Relaxed structures: FeCo2NiSe6

One point defect at a time was put into FeCo2NiSe6: Ni-on-Co antisite (site 1 of 2); Se vacancy (site 2 of 2); Se interstitial. The perfect cell has 30 atoms. Its lattice was held, and the atoms relaxed.

FeCo2NiSe6 (R3), relaxed in r2SCAN:
{"group": "R3", "cell": {"a": 6.021, "c": 15.914}, "sites": [["Co", "3a", 0, 0, 0.3009], ["Co", "3a", 0, 0, 0.8012], ["Fe", "3a", 0, 0, 0.5028], ["Ni", "3a", 0, 0, 0.9981], ["Se", "9b", 0.003, 0.6986, 0.4003], ["Se", "9b", 0.0258, 0.3591, 0.5653]]}

A neutral Ni-on-Co antisite (site 1 of 2) in FeCo2NiSe6 (R3), 30-atom cell, relaxed in r2SCAN:
30
Lattice="-3.0106 5.2146 0 3.0106 5.2146 0 0 0 -15.914" pbc="T T T"
Se 0.931 1.902 -14.84
Se -1.829 3.457 -14.84
Se 0.898 5.07 -14.84
Co 0 6.953 -13.756
Fe 0 3.476 -13.222
Se -0.926 5.345 -12.219
Se 1.856 6.955 -12.219
Se -0.93 8.559 -12.219
Co 0 0 -11.13
Ni 0 6.953 -10.641
Se 0.899 1.589 -9.551
Se -2.084 3.641 -9.551
Se 1.185 5.198 -9.551
Co 0 3.476 -8.482
Fe 0 0 -7.93
Se -0.923 1.872 -6.931
Se 1.852 3.479 -6.931
Se -0.928 5.079 -6.931
Co 0 6.953 -5.838
Ni 0 3.476 -5.344
Se 0.907 5.382 -4.25
Se -1.814 6.953 -4.25
Se 0.907 8.524 -4.25
Ni 0 0 -3.166
Fe 0 6.953 -2.604
Se -0.933 1.621 -1.585
Se 2.074 3.596 -1.585
Se -1.141 5.213 -1.585
Co 0 3.476 -0.506
Ni 0 0 -0.012

A neutral Ni-on-Co antisite (site 1 of 2) in FeCo2NiSe6 (R3), 30-atom cell, relaxed in PBEsol:
30
Lattice="-2.993 5.184 0 2.993 5.184 0 0 0 -15.5373" pbc="T T T"
Ni 0 0 -15.518
Se 0.933 1.895 -14.484
Se -1.818 3.429 -14.484
Se 0.885 5.045 -14.484
Co 0 6.912 -13.437
Fe 0 3.456 -12.901
Se -0.924 5.301 -11.928
Se 1.857 6.917 -11.928
Se -0.933 8.518 -11.928
Co 0 0 -10.904
Ni 0 6.912 -10.356
Se 0.886 1.584 -9.325
Se -2.064 3.625 -9.325
Se 1.178 5.16 -9.325
Co 0 3.456 -8.299
Fe 0 0 -7.735
Se -0.919 1.853 -6.768
Se 1.848 3.462 -6.768
Se -0.929 5.053 -6.768
Co 0 6.912 -5.738
Ni 0 3.456 -5.184
Se 0.902 5.36 -4.15
Se -1.795 6.906 -4.15
Se 0.893 8.469 -4.15
Ni 0 0 -3.105
Fe 0 6.912 -2.528
Se -1.125 5.185 -1.547
Se 2.058 6.801 -1.547
Se -0.933 8.75 -1.547
Co 0 3.456 -0.521

A neutral Se vacancy (site 2 of 2) in FeCo2NiSe6 (R3), 30-atom cell, spin-polarized, relaxed in r2SCAN:
29
Lattice="-3.0106 5.2146 0 3.0106 5.2146 0 0 0 -15.914" pbc="T T T"
Se 0.942 1.843 -14.881
Se -1.893 3.45 -14.851
Se 0.934 5.114 -14.85
Co -0.02 6.949 -13.729
Fe 0.033 3.457 -13.358
Se -1.007 5.27 -12.248
Se 1.828 6.969 -12.153
Se -0.876 8.546 -12.109
Co 2.986 5.226 -11.104
Ni -0.007 6.884 -10.724
Se 1.131 5.183 -9.563
Se -2.043 6.828 -9.622
Co 0.066 3.428 -8.366
Fe 0.002 0.133 -8.005
Se -1.006 1.937 -6.886
Se 1.971 3.448 -6.898
Se -0.906 5.114 -6.932
Co 0.008 6.96 -5.704
Ni 0.007 3.483 -5.362
Se 0.949 5.331 -4.223
Se -1.887 6.936 -4.242
Se 0.933 8.592 -4.21
Co 3.007 5.216 -3.133
Fe -0.008 6.958 -2.742
Se -0.933 1.627 -1.595
Se 2.054 3.602 -1.591
Se -1.153 5.199 -1.595
Co -0.019 3.474 -0.465
Ni 3.004 5.206 -0.072

A neutral Se vacancy (site 2 of 2) in FeCo2NiSe6 (R3), 30-atom cell, spin-polarized, relaxed in PBEsol:
29
Lattice="-2.993 5.184 0 2.993 5.184 0 0 0 -15.5373" pbc="T T T"
Ni -0.004 10.352 -15.515
Se 0.924 1.878 -14.467
Se -1.83 3.398 -14.471
Se 0.878 5.04 -14.463
Co -0.016 6.891 -13.39
Fe 0.001 3.447 -12.914
Se -0.998 5.232 -11.886
Se -0.92 8.545 -11.863
Se 1.821 6.98 -11.818
Co 2.923 5.221 -10.84
Ni -0.051 6.903 -10.425
Se 0.893 1.638 -9.353
Se 1.123 5.177 -9.321
Co 0.093 3.465 -8.083
Fe 0.015 0.059 -7.826
Se -0.971 1.848 -6.837
Se -0.946 5.088 -6.818
Se -0.989 8.643 -6.825
Co 0.016 6.895 -5.706
Ni 0.024 3.449 -5.273
Se 0.945 5.326 -4.163
Se -1.816 6.888 -4.166
Se 0.92 8.495 -4.161
Co -2.978 5.176 -3.117
Fe 0.005 6.902 -2.565
Se -1.135 5.179 -1.572
Se 2.065 6.773 -1.571
Se -0.919 8.747 -1.571
Co -0.003 3.444 -0.534

A neutral Se interstitial in FeCo2NiSe6 (R3), 30-atom cell, relaxed in r2SCAN:
31
Lattice="-3.0106 5.2146 0 3.0106 5.2146 0 0 0 -15.914" pbc="T T T"
Se 0.904 2.049 -15.076
Se -1.849 3.391 -15.108
Se 0.93 5.081 -14.928
Co -0.039 6.971 -13.972
Fe -0.116 3.463 -13.355
Se -1.566 5.384 -13.196
Se 1.705 6.85 -12.259
Se -0.925 8.399 -12.208
Se -0.585 4.616 -11.274
Co 0.031 10.244 -10.907
Ni 0.013 6.901 -10.492
Se 0.896 1.579 -9.475
Se 1.289 5.239 -9.323
Se 0.846 8.753 -9.235
Co 0.026 3.499 -8.311
Fe -2.948 5.273 -7.756
Se -0.873 1.907 -6.797
Se 1.898 3.523 -6.821
Se -0.871 5.146 -6.838
Co 0.051 7.008 -5.782
Ni 0.039 3.544 -5.276
Se -1.798 7.001 -4.254
Se 0.962 5.44 -4.232
Se 0.935 8.625 -4.245
Co 0.033 0.079 -3.218
Fe 0.016 7.04 -2.674
Se -0.913 1.685 -1.711
Se 2.095 3.696 -1.721
Se -1.134 5.315 -1.693
Co 0.01 3.581 -0.675
Ni 0.01 0.061 -0.164

A neutral Se interstitial in FeCo2NiSe6 (R3), 30-atom cell, relaxed in PBEsol:
31
Lattice="-2.993 5.184 0 2.993 5.184 0 0 0 -15.5373" pbc="T T T"
Se -1.878 3.328 -14.763
Se 0.868 2.046 -14.715
Se 0.886 5.027 -14.525
Co -0.088 6.915 -13.631
Fe -0.162 3.427 -12.989
Se -1.672 5.303 -12.867
Se 1.664 6.795 -11.961
Se -0.953 8.338 -11.927
Se -0.55 4.529 -10.944
Co 0.036 10.226 -10.803
Ni 0.026 6.866 -10.215
Se 0.888 1.582 -9.285
Se 1.337 5.206 -9.103
Se 0.871 8.698 -9.018
Co 0.061 3.473 -8.127
Fe -2.882 5.261 -7.58
Se 1.94 3.516 -6.666
Se -0.827 5.146 -6.699
Se -0.841 1.884 -6.633
Co 0.084 6.973 -5.67
Ni 0.058 3.54 -5.138
Se -1.779 6.958 -4.171
Se 0.975 5.418 -4.117
Se 0.946 8.6 -4.142
Co 0.047 0.092 -3.145
Fe 0.011 7.014 -2.618
Se -0.921 1.685 -1.657
Se 2.067 3.675 -1.689
Se -1.122 5.311 -1.628
Co 0.003 3.576 -0.689
Ni -0.017 0.048 -0.111
